Relaxed structures: C

Sheets with different numbers of (0001) layers were taken from layered C, stacked as in the bulk. Each sheet stands free in vacuum, and its atoms and in-plane lattice relaxed.

A sheet of C (P63/mmc), 1 layer, relaxed in optB88-vdW (CP2K):
2
Lattice="2.4684 0 0 -1.2342 2.1377 0 0 0 13" pbc="T T F"
C 0 0 6.5
C 1.234 0.713 6.5

A sheet of C (P63/mmc), 2 layers, relaxed in optB88-vdW (CP2K):
4
Lattice="2.469 0 0 -1.2345 2.1382 0 0 0 16.3078" pbc="T T F"
C 0 0 6.468
C 1.234 0.713 6.468
C 0 0 9.84
C 0 1.425 9.84

A sheet of C (P63/mmc), 4 layers, relaxed in optB88-vdW (CP2K):
8
Lattice="2.4693 0 0 -1.2347 2.1385 0 0 0 22.9234" pbc="T T F"
C 0 0 6.366
C 1.235 0.713 6.366
C 0 0 9.769
C 0 1.426 9.769
C 0 0 13.155
C 1.235 0.713 13.155
C 0 0 16.557
C 0 1.426 16.557
